Computed properties of Ni5GeSn (P4/mmm)

This crystal was modelled from Ni5GeSi (P4/mmm) by replacing Si by Sn.

Method
We optimised the atoms and lattice with plane-wave r2SCAN in our DFT code, keeping the symmetry. For comparison we relaxed it with the hybrid HSE06 (our DFT code) and PBEsol (our DFT code).

Computing times, on virtual CPUs of a shared AMD EPYC server
Method | k-points | One run
r2SCAN (our DFT code) | 10×10×6 | 52 s on 1 CPU
PBEsol (our DFT code) | 10×10×6 | 39 s on 1 CPU
r2SCAN+rVV10 (our DFT code) | 10×10×6 | 37 s on 1 CPU
TM (VASP) | 10×10×6 | not given
HSE06 (our DFT code) | 8×8×5 | 44 s on 4 CPUs
One run is the wall time to compute the 7-atom cell from scratch, at fixed geometry with those k-points, plus any analysis of its bands, orbitals and charges, which differs between methods.

The properties listed below are for a state with no moment on Ni. The resistivity is only the part that phonons cause in a perfect, ordered crystal, by the Boltzmann equation with harmonic phonons and no thermal expansion. In tests, half of 74 compounds measured 1.1 to 2 times r2SCAN's value, or 1.2 to 2.1 times PBEsol's, in part from their defects. A quarter measured more, carbides often several times as much, and a few about a third less than was computed. The mean over directions is the inverse of the mean conductivity, and is near a polycrystal's value. HSE06 tends to make a metal's bands too wide and its moments too large, so a GGA is often nearer to measurement.

Structure
The crystal is tetragonal (P4/mmm). Its primitive cell in POSCAR format:
Ni5GeSn
1.0
3.5908 0 0
0 3.5908 0
0 0 7.0431
Sn Ni Ge
1 5 1
Direct
0 0 0.5
0 0 0
0 0.5 0.2372
0 0.5 0.7628
0.5 0 0.2372
0.5 0 0.7628
0.5 0.5 0

Stability
At 0 K, r2SCAN finds no imaginary vibration in a supercell of 224 atoms.

Properties
Property | r2SCAN | HSE06 | PBEsol
Formation energy (eV/atom) | −0.129 | −0.171 | −0.211
Volume per atom (Å³) | 12.97 | 12.93 | 12.84
Resistivity from phonons at 300 K (mean over directions), in μΩ cm | 23.7 | n/a | 22.2
Bulk modulus (GPa) | n/a | n/a | 171

It has no band gap in r2SCAN, and the states at the Fermi level are mainly Ni d. It has none in HSE06 either. Local-orbital BLYP in the program SIESTA disagrees on the volume per atom, giving 14.21 Å³.